Relaxed structures: Ga3PAsSb

One point defect at a time was put into Ga3PAsSb: P vacancy; P-on-As antisite; Cu interstitial. The perfect cell has 24 atoms. Its lattice was held, and the atoms relaxed.

A neutral P vacancy in Ga3PAsSb (P3m1), 24-atom cell, relaxed in PBEsol (VASP):
{"group": "P3m1", "cell": {"a": 8.117, "c": 9.969}, "sites": [["As", "1c", "2/3", "1/3", 0.58], ["As", "3d", 0.165, 0.33, 0.558], ["Ga", "1a", 0, 0, 0.2051], ["Ga", "1b", "1/3", "2/3", 0.6387], ["Ga", "1c", "2/3", "1/3", 0.3261], ["Ga", "3d", 0.1682, 0.3364, 0.3072], ["Ga", "3d", 0.3268, 0.1634, 0.6526], ["Ga", "3d", 0.5064, 0.0129, 0.0084], ["P", "3d", 0.5009, 0.0018, 0.2455], ["Sb", "1b", "1/3", "2/3", 0.9071], ["Sb", "3d", 0.2774, 0.1387, 0.9236]]}

A neutral P-on-As antisite in Ga3PAsSb (P3m1), 24-atom cell, relaxed in PBEsol (VASP):
{"group": "P3m1", "cell": {"a": 8.117, "c": 9.969}, "sites": [["As", "3d", 0.0005, 0.5002, 0.5737], ["Ga", "1a", 0, 0, 0.3332], ["Ga", "1b", "1/3", "2/3", 0.018], ["Ga", "1c", "2/3", "1/3", 0.6528], ["Ga", "3d", 0.0003, 0.5001, 0.3267], ["Ga", "3d", 0.1627, 0.3255, 0.6504], ["Ga", "3d", 0.3324, 0.1662, 0.0236], ["P", "1a", 0, 0, 0.573], ["P", "1b", "1/3", "2/3", 0.2545], ["P", "3d", 0.3322, 0.1661, 0.259], ["Sb", "1c", "2/3", "1/3", 0.9195], ["Sb", "3d", 0.1656, 0.3312, 0.9162]]}

A neutral Cu interstitial in Ga3PAsSb (P3m1), 24-atom cell, relaxed in PBEsol (VASP):
25
Lattice="4.0586 -7.0296 0 -8.1171 0 0 0 0 -9.9692" pbc="T T T"
Sb -4.286 -2.433 -9.172
Sb 0.208 -2.433 -9.172
Sb -2.039 -5.74 -9.11
Sb 2.019 -6.256 -9.042
Cu -2.039 -1.87 -7.98
Ga -2.039 -5.857 -6.484
Ga -4.094 -2.342 -6.457
Ga 0.016 -2.342 -6.457
Ga 2.019 -5.811 -6.415
As -4.042 -4.676 -5.694
As -0.037 -4.676 -5.694
As -6.098 -1.159 -5.682
As -2.039 -1.123 -5.631
Ga -4.058 -4.719 -3.237
Ga -0.021 -4.719 -3.237
Ga -6.098 -1.208 -3.212
Ga -2.039 -1.222 -3.142
P 2.019 -3.587 -2.573
P -4.083 -0.029 -2.56
P 0.004 -0.029 -2.56
P -2.039 -3.547 -2.514
Ga 2.019 -3.968 -0.262
Ga -2.039 -3.39 -0.174
Ga -7.986 -0.058 -0.228
Ga -4.209 -0.058 -0.228
